Relaxed structures: K2H2MnOF5

In K2H2MnOF5, one O atom in 4 was replaced by N, P or S. All runs used one cell of 44 atoms, in which the atoms and the lattice relaxed.

K2H2MnOF5 (P21/m), spin-polarized, not the ground state, relaxed in HSE06:
{"group": "P2_1/m", "cell": {"a": 6.01, "b": 8.168, "c": 6.47, "beta": 98.19}, "sites": [["F", "2e", 0.085, 0.75, 0.0072], ["F", "4f", 0.1853, 0.0258, 0.258], ["F", "4f", 0.2424, 0.0418, 0.863], ["H", "4f", 0.3285, 0.655, 0.3623], ["K", "2e", 0.1312, 0.25, 0.5482], ["K", "2e", 0.4889, 0.75, 0.8746], ["Mn", "2a", 0, 0, 0], ["O", "2e", 0.3887, 0.75, 0.4419]]}

K2H2MnOF5 (P21/m), spin-polarized, not the ground state, relaxed in HSEsol:
{"group": "P2_1/m", "cell": {"a": 5.883, "b": 8.079, "c": 6.349, "beta": 98.07}, "sites": [["F", "2e", 0.0828, 0.75, 0.0061], ["F", "4f", 0.1881, 0.0243, 0.2607], ["F", "4f", 0.2459, 0.041, 0.8612], ["H", "4f", 0.3304, 0.6533, 0.3606], ["K", "2e", 0.1266, 0.25, 0.5484], ["K", "2e", 0.4907, 0.75, 0.874], ["Mn", "2a", 0, 0, 0], ["O", "2e", 0.3921, 0.75, 0.441]]}

N substituting for O in K2H2MnOF5 (P21/m), 1 in 4, spin-polarized, not the ground state, relaxed in HSE06:
44
Lattice="5.3262 0 6.3962 0 8.1574 0 -6.7604 0 6.4113" pbc="T T T"
F 0.877 4.313 1.661
F 0.877 7.923 1.661
H 1.742 1.267 2.313
H 1.742 2.812 2.313
O 2.049 2.039 2.814
K -1.075 2.039 2.854
K 0.228 6.118 3.498
O -2.799 6.118 3.614
H -2.479 5.342 4.105
H -2.479 6.894 4.105
F -1.578 0.179 4.725
F -1.578 3.9 4.725
F -5.144 4.395 5.544
F 0.882 4.442 5.521
F -5.144 7.842 5.544
F 0.882 7.795 5.521
K -3.698 2.039 5.593
K 2.362 2.039 5.596
F 4.852 6.118 6.291
Mn -6.738 0.014 6.422
F -0.205 2.039 6.422
Mn -6.738 4.065 6.422
Mn -0.702 4.085 6.389
F -1.22 6.118 6.351
Mn -0.702 8.151 6.389
F -6.204 2.039 6.594
K -3.805 6.118 7.155
K 2.288 6.118 7.207
F -2.288 0.338 7.252
F 3.746 0.321 7.275
F -2.288 3.741 7.252
F 3.746 3.757 7.275
F 0.17 4.28 8.052
F 0.17 7.957 8.052
H 1.029 1.265 8.707
H 1.029 2.814 8.707
K -1.807 2.039 9.233
O 1.347 2.039 9.199
N -3.618 6.118 10.011
K -0.312 6.118 9.972
H -3.277 5.306 10.541
H -3.277 6.931 10.541
F -2.251 0.307 11.179
F -2.251 3.772 11.179

N substituting for O in K2H2MnOF5 (P21/m), 1 in 4, spin-polarized, not the ground state, relaxed in PBEsol:
44
Lattice="5.2257 0 6.3811 0 8.0482 0 -6.6294 0 6.3909" pbc="T T T"
F 0.88 4.218 1.679
F 0.88 7.854 1.679
H 1.711 1.225 2.315
H 1.711 2.799 2.315
K -1.036 2.012 2.836
O 2.02 2.012 2.828
K 0.388 6.036 3.539
O -2.777 6.036 3.568
H -2.432 5.251 4.059
H -2.432 6.821 4.059
F -1.549 0.157 4.691
F -1.549 3.867 4.691
K -3.622 2.012 5.516
F -5.012 4.314 5.547
F 0.897 4.342 5.544
F 0.897 7.731 5.544
F -5.012 7.759 5.547
K 2.341 2.012 5.573
F 4.856 6.036 6.335
Mn -6.593 0.019 6.425
Mn -0.698 0.001 6.37
F -0.255 2.012 6.375
Mn -6.593 4.005 6.425
Mn -0.698 4.023 6.37
F -1.12 6.036 6.353
F -6.117 2.012 6.609
F -2.289 0.346 7.192
F -2.289 3.678 7.192
K -3.708 6.036 7.19
K 2.246 6.036 7.19
F 3.659 0.301 7.276
F 3.659 3.723 7.276
F 0.144 4.175 8.052
F 0.144 7.897 8.052
H 0.993 1.223 8.666
H 0.993 2.801 8.666
K -1.791 2.012 9.185
O 1.344 2.012 9.151
N -3.486 6.036 9.85
K -0.532 6.036 9.958
H -3.278 5.225 10.456
H -3.278 6.847 10.456
F -2.179 0.362 11.196
F -2.179 3.662 11.196

N substituting for O in K2H2MnOF5 (P21/m), 1 in 4, spin-polarized, not the ground state, relaxed in r2SCAN:
44
Lattice="5.2585 0 6.3033 0 8.1587 0 -6.5019 0 6.1745" pbc="T T T"
F 0.908 4.309 1.66
F 0.908 7.929 1.66
H 1.855 1.264 2.248
H 1.855 2.815 2.248
O 2.163 2.04 2.748
K -0.852 2.04 2.767
K 0.097 6.119 3.397
O -2.827 6.119 3.518
N 2.997 6.119 3.596
H -2.516 5.34 4.012
H -2.516 6.898 4.012
H 3.206 5.303 4.184
H 3.206 6.935 4.184
F -1.501 0.179 4.554
F -1.501 3.9 4.554
F -4.877 4.363 5.292
F 0.982 4.413 5.321
F 0.982 7.825 5.321
F -4.877 7.875 5.292
K -3.465 2.04 5.423
K 2.425 2.04 5.508
F -1.075 6.119 6.124
Mn -6.467 0.013 6.185
Mn -6.467 4.066 6.185
Mn -0.598 4.088 6.21
F 4.836 6.119 6.184
Mn -0.598 8.15 6.21
F -0.147 2.04 6.281
F -5.974 2.04 6.391
K -3.648 6.119 6.924
F -2.178 0.298 7.094
F -2.178 3.782 7.094
K 2.26 6.119 7.056
F 3.69 0.285 7.194
F 3.69 3.794 7.194
F 0.295 4.284 7.869
F 0.295 7.954 7.869
H 1.231 1.261 8.466
H 1.231 2.818 8.466
K -1.477 2.04 8.975
O 1.54 2.04 8.961
K -0.394 6.119 9.726
F -2.064 0.298 10.851
F -2.064 3.781 10.851

N substituting for O in K2H2MnOF5 (P21/m), 1 in 4, spin-polarized, not the ground state, relaxed in HSEsol:
44
Lattice="5.2213 0 6.307 0 8.0543 0 -6.6048 0 6.3031" pbc="T T T"
F 0.871 4.254 1.652
F 0.871 7.827 1.652
H 1.711 1.236 2.269
H 1.711 2.791 2.269
K -1.035 2.014 2.794
O 2.018 2.014 2.769
K 0.212 6.041 3.454
O -2.736 6.041 3.559
H -2.422 5.26 4.052
H -2.422 6.821 4.052
F -1.551 0.183 4.639
F -1.551 3.844 4.639
F -4.997 4.336 5.448
F 0.893 4.377 5.426
F -4.997 7.746 5.448
F 0.893 7.704 5.426
K -3.594 2.014 5.492
K 2.33 2.014 5.5
F -1.183 6.041 6.222
F 4.764 6.041 6.198
Mn -6.581 0.014 6.314
F -0.196 2.014 6.346
Mn -6.581 4.013 6.314
Mn -0.677 4.034 6.289
Mn -0.677 8.047 6.289
F -6.059 2.014 6.495
F -2.25 0.322 7.149
F -2.25 3.705 7.149
K -3.723 6.041 7.054
K 2.238 6.041 7.108
F 3.653 0.314 7.173
F 3.653 3.713 7.173
F 0.192 4.233 7.938
F 0.192 7.849 7.938
H 1.02 1.234 8.559
H 1.02 2.793 8.559
K -1.735 2.014 9.078
O 1.331 2.014 9.054
K -0.302 6.041 9.836
N -3.545 6.041 9.876
H -3.195 5.224 10.396
H -3.195 6.858 10.396
F -2.189 0.301 10.99
F -2.189 3.726 10.99

P substituting for O in K2H2MnOF5 (P21/m), 1 in 4, spin-polarized, not the ground state, relaxed in HSE06:
44
Lattice="5.3947 0 6.3748 0 8.1448 0 -6.9578 0 6.4821" pbc="T T T"
F 1.003 4.405 1.644
F 1.003 7.812 1.644
H 1.805 1.27 2.345
H 1.805 2.803 2.345
K -1.078 2.036 2.916
O 2.099 2.036 2.861
K 0.035 6.109 3.457
O -2.906 6.109 3.645
H -2.548 5.329 4.106
H -2.548 6.888 4.106
H 2.643 5.072 4.192
H 2.643 7.145 4.192
F -1.631 0.126 4.711
F -1.631 3.946 4.711
F 0.835 4.441 5.533
F 0.835 7.776 5.533
K -3.836 2.036 5.623
F -5.296 4.343 5.563
F -5.296 7.875 5.563
K 2.432 2.036 5.678
F 4.968 6.109 6.244
F -0.244 2.036 6.327
Mn -0.747 0.002 6.389
Mn -0.747 4.07 6.389
F -1.254 6.109 6.372
Mn -6.865 0.023 6.529
Mn -6.865 4.049 6.529
F -6.293 2.036 6.847
K -3.859 6.109 6.904
F -2.341 0.364 7.231
F -2.341 3.709 7.231
K 2.354 6.109 7.152
F 3.897 0.271 7.362
F 3.897 3.801 7.362
F 0.127 4.225 8.056
F 0.127 7.992 8.056
H 1.016 1.263 8.723
H 1.016 2.809 8.723
O 1.389 2.036 9.179
K -1.934 2.036 9.282
K -0.286 6.109 9.944
P -3.539 6.109 10.106
F -2.335 0.469 11.343
F -2.335 3.603 11.343

P substituting for O in K2H2MnOF5 (P21/m), 1 in 4, spin-polarized, not the ground state, relaxed in PBEsol:
44
Lattice="5.3549 0 6.3501 0 8.0498 0 -6.8045 0 6.37" pbc="T T T"
F 0.998 4.277 1.668
F 0.998 7.797 1.668
H 1.797 1.229 2.331
H 1.797 2.796 2.331
O 2.109 2.012 2.847
K -1.025 2.012 2.865
K 0.076 6.037 3.43
O -2.849 6.037 3.568
H -2.473 5.242 4.03
H -2.473 6.833 4.03
H 2.586 4.996 4.197
H 2.586 7.078 4.197
F -1.608 0.104 4.609
F -1.608 3.921 4.609
K -3.689 2.012 5.479
F -5.126 4.273 5.487
F 0.872 4.363 5.487
F 0.872 7.712 5.487
F -5.126 7.802 5.487
K 2.433 2.012 5.625
F -0.263 2.012 6.243
Mn -0.71 0.003 6.325
Mn -0.71 4.022 6.325
F -1.155 6.037 6.323
F 5.061 6.037 6.318
Mn -6.699 0.028 6.422
Mn -6.699 3.997 6.422
F -6.195 2.012 6.695
K -3.756 6.037 6.85
F -2.304 0.348 7.148
F -2.304 3.677 7.148
K 2.353 6.037 7.095
F 3.862 0.26 7.304
F 3.862 3.765 7.304
F 0.174 4.139 8.028
F 0.174 7.936 8.028
H 1.053 1.223 8.62
H 1.053 2.802 8.62
K -1.811 2.012 9.15
O 1.464 2.012 9.059
K -0.244 6.037 9.872
P -3.433 6.037 9.982
F -2.181 0.449 11.204
F -2.181 3.576 11.204

P substituting for O in K2H2MnOF5 (P21/m), 1 in 4, spin-polarized, not the ground state, relaxed in r2SCAN:
44
Lattice="5.3456 0 6.2907 0 8.1105 0 -6.7784 0 6.2984" pbc="T T T"
F 1.032 4.413 1.623
F 1.032 7.752 1.623
H 1.897 1.261 2.3
H 1.897 2.795 2.3
K -0.907 2.028 2.848
O 2.18 2.028 2.825
K -0.024 6.083 3.379
O -2.895 6.083 3.565
H -2.539 5.298 4.025
H -2.539 6.867 4.025
H 2.572 5.046 4.152
H 2.572 7.12 4.152
F -1.632 0.16 4.594
F -1.632 3.896 4.594
F -5.113 4.267 5.352
F 0.857 4.369 5.381
F 0.857 7.797 5.381
F -5.113 7.899 5.352
K -3.656 2.028 5.474
K 2.446 2.028 5.639
F 4.969 6.083 6.082
F -1.174 6.083 6.172
Mn -6.681 0.026 6.341
Mn -0.716 0 6.268
F -0.255 2.028 6.291
Mn -6.681 4.029 6.341
Mn -0.716 4.055 6.268
F -6.14 2.028 6.727
K -3.78 6.083 6.694
K 2.313 6.083 7.022
F -2.301 0.31 7.137
F -2.301 3.745 7.137
F 3.853 0.219 7.296
F 3.853 3.836 7.296
F 0.199 4.232 7.928
F 0.199 7.934 7.928
H 1.142 1.25 8.513
H 1.142 2.805 8.513
O 1.53 2.028 8.954
K -1.666 2.028 9.075
K -0.277 6.083 9.77
P -3.451 6.083 9.858
F -2.221 0.486 11.088
F -2.221 3.569 11.088

P substituting for O in K2H2MnOF5 (P21/m), 1 in 4, spin-polarized, not the ground state, relaxed in HSEsol:
44
Lattice="5.2828 0 6.2687 0 8.0433 0 -6.8224 0 6.3818" pbc="T T T"
F 1.002 4.348 1.629
F 1.002 7.717 1.629
H 1.767 1.24 2.295
H 1.767 2.782 2.295
O 2.053 2.011 2.816
K -1.038 2.011 2.857
K 0.022 6.032 3.399
O -2.844 6.032 3.587
H -2.495 5.247 4.054
H -2.495 6.818 4.054
H 2.572 4.995 4.181
H 2.572 7.07 4.181
F -1.627 0.137 4.625
F -1.627 3.885 4.625
F 0.822 4.379 5.426
F 0.822 7.686 5.426
K -3.747 2.011 5.509
F -5.169 4.287 5.468
F -5.169 7.778 5.468
K 2.386 2.011 5.578
F 4.869 6.032 6.132
F -0.248 2.011 6.242
F -1.24 6.032 6.245
Mn -0.744 0.002 6.285
Mn -0.744 4.02 6.285
Mn -6.726 0.025 6.423
Mn -6.726 3.997 6.423
F -6.163 2.011 6.749
K -3.797 6.032 6.823
K 2.29 6.032 7.046
F -2.322 0.349 7.128
F -2.322 3.672 7.128
F 3.801 0.265 7.24
F 3.801 3.757 7.24
F 0.133 4.181 7.933
F 0.133 7.884 7.933
H 0.988 1.232 8.555
H 0.988 2.789 8.555
O 1.36 2.011 9.01
K -1.887 2.011 9.121
K -0.283 6.032 9.791
P -3.478 6.032 9.988
F -2.295 0.469 11.141
F -2.295 3.553 11.141

S substituting for O in K2H2MnOF5 (P21/m), 1 in 4, spin-polarized, not the ground state, relaxed in HSE06:
44
Lattice="5.4829 0 6.2249 0 8.187 0 -7.1028 0 6.3524" pbc="T T T"
Mn 0.06 0.023 0.071
Mn 0.06 4.071 0.071
F 1.061 4.385 1.61
F 1.061 7.895 1.61
H 1.795 1.277 2.322
H 1.795 2.817 2.322
O 2.105 2.047 2.825
K -1.072 2.047 3.023
K 0.117 6.14 3.418
O -3.196 6.14 3.484
H -2.717 5.373 3.846
H -2.717 6.908 3.846
F -1.578 4.262 4.544
F -1.578 8.019 4.544
F -5.54 4.345 5.365
F -5.54 7.935 5.365
K -4.085 2.047 5.523
F 0.824 4.462 5.614
F 0.824 7.819 5.614
K 2.37 2.047 5.671
F -0.476 2.047 5.834
F 5.065 6.14 6.121
Mn -0.847 0.009 6.278
Mn -0.847 4.085 6.278
K -3.954 6.14 6.597
F -6.504 2.047 6.665
F -1.207 6.14 6.672
F -2.525 0.39 6.929
F -2.525 3.703 6.929
K 2.487 6.14 6.876
F 4.005 0.24 7.306
F 4.005 3.853 7.306
F -0.15 0.182 8.015
F -0.15 3.912 8.015
H 1.066 1.286 8.624
H 1.066 2.808 8.624
O 1.576 2.047 8.951
K -2.103 2.047 9.052
K -0.503 6.14 9.532
S -3.857 6.14 9.716
H -3.297 5.138 10.43
H -3.297 7.142 10.43
F -2.55 0.44 11.129
F -2.55 3.654 11.129

S substituting for O in K2H2MnOF5 (P21/m), 1 in 4, spin-polarized, not the ground state, relaxed in PBEsol:
44
Lattice="5.3597 0 6.1263 0 8.1812 0 -6.9166 0 6.2274" pbc="T T T"
F 1.115 4.365 1.605
F 1.115 7.907 1.605
H 1.779 1.26 2.267
H 1.779 2.83 2.267
O 2.075 2.045 2.791
K -0.982 2.045 2.97
K 0.047 6.136 3.305
O -3.133 6.136 3.41
H -2.66 5.352 3.796
H -2.66 6.92 3.796
F -1.623 4.229 4.44
F -1.623 8.043 4.44
F -5.364 4.321 5.222
F -5.364 7.951 5.222
K -3.917 2.045 5.372
F 0.808 4.454 5.444
F 0.808 7.817 5.444
K 2.312 2.045 5.595
F -0.476 2.045 5.73
F 4.984 6.136 6.048
Mn -0.831 0.006 6.163
Mn -0.831 4.084 6.163
Mn -6.84 0.024 6.304
Mn -6.84 4.066 6.304
F -6.313 2.045 6.541
K -3.875 6.136 6.502
F -1.175 6.136 6.549
K 2.406 6.136 6.752
F -2.479 0.381 6.867
F -2.479 3.71 6.867
F 3.92 0.215 7.233
F 3.92 3.876 7.233
F -0.073 0.16 7.889
F -0.073 3.93 7.889
H 1.059 1.269 8.418
H 1.059 2.822 8.418
O 1.591 2.045 8.732
K -2.005 2.045 8.907
K -0.503 6.136 9.36
S -3.777 6.136 9.584
H -3.194 5.113 10.296
H -3.194 7.159 10.296
F -2.511 0.427 10.922
F -2.511 3.663 10.922

S substituting for O in K2H2MnOF5 (P21/m), 1 in 4, spin-polarized, not the ground state, relaxed in r2SCAN:
44
Lattice="5.3691 0 6.1707 0 8.1695 0 -6.7541 0 6.1197" pbc="T T T"
F 1.16 4.415 1.548
F 1.16 7.84 1.548
H 1.922 1.271 2.285
H 1.922 2.814 2.285
O 2.19 2.042 2.813
K -0.845 2.042 2.955
K -0.075 6.127 3.193
O -3.113 6.127 3.321
H -2.691 5.348 3.73
H -2.691 6.907 3.73
F -1.69 4.159 4.472
F -1.69 8.095 4.472
F -5.213 4.228 5.057
F -5.213 8.027 5.057
F 0.824 4.412 5.264
F 0.824 7.842 5.264
K -3.68 2.042 5.389
K 2.346 2.042 5.654
F -0.44 2.042 5.783
F 5.047 6.127 5.958
Mn -0.753 0 6.132
Mn -0.753 4.084 6.132
Mn -6.677 0.022 6.192
Mn -6.677 4.062 6.192
K -3.777 6.127 6.367
F -1.06 6.127 6.445
F -6.208 2.042 6.538
K 2.333 6.127 6.712
F -2.341 0.343 6.983
F -2.341 3.742 6.983
F 3.952 0.111 7.34
F 3.952 3.974 7.34
F 0.162 0.082 7.794
F 0.162 4.003 7.794
H 1.255 1.269 8.436
H 1.255 2.815 8.436
O 1.745 2.042 8.773
K -1.662 2.042 8.942
K -0.462 6.127 9.345
S -3.699 6.127 9.472
H -3.147 5.13 10.197
H -3.147 7.125 10.197
F -2.38 0.466 10.909
F -2.38 3.619 10.909

S substituting for O in K2H2MnOF5 (P21/m), 1 in 4, spin-polarized, not the ground state, relaxed in HSEsol:
44
Lattice="5.3776 0 6.1266 0 8.0888 0 -6.9382 0 6.2272" pbc="T T T"
F 1.088 4.337 1.587
F 1.088 7.796 1.587
H 1.774 1.247 2.275
H 1.774 2.797 2.275
O 2.067 2.022 2.788
K -1.011 2.022 2.967
K 0.081 6.067 3.338
O -3.137 6.067 3.413
H -2.664 5.294 3.78
H -2.664 6.839 3.78
F -1.58 4.197 4.455
F -1.58 7.936 4.455
F -5.39 4.274 5.231
F -5.39 7.859 5.231
K -3.952 2.022 5.393
F 0.819 4.408 5.478
F 0.819 7.725 5.478
K 2.327 2.022 5.589
F -0.468 2.022 5.733
F 4.993 6.067 6.011
Mn -0.826 0.007 6.166
Mn -0.826 4.037 6.166
Mn -6.868 0.023 6.3
Mn -6.868 4.022 6.3
K -3.876 6.067 6.479
F -1.175 6.067 6.549
F -6.349 2.022 6.556
F -2.479 0.382 6.84
F -2.479 3.662 6.84
K 2.43 6.067 6.755
F 3.934 0.212 7.221
F 3.934 3.833 7.221
F -0.105 0.171 7.88
F -0.105 3.874 7.88
H 1.068 1.257 8.447
H 1.068 2.788 8.447
O 1.587 2.022 8.763
K -2.032 2.022 8.897
K -0.49 6.067 9.37
S -3.772 6.067 9.555
H -3.209 5.058 10.268
H -3.209 7.075 10.268
F -2.497 0.442 10.934
F -2.497 3.603 10.934
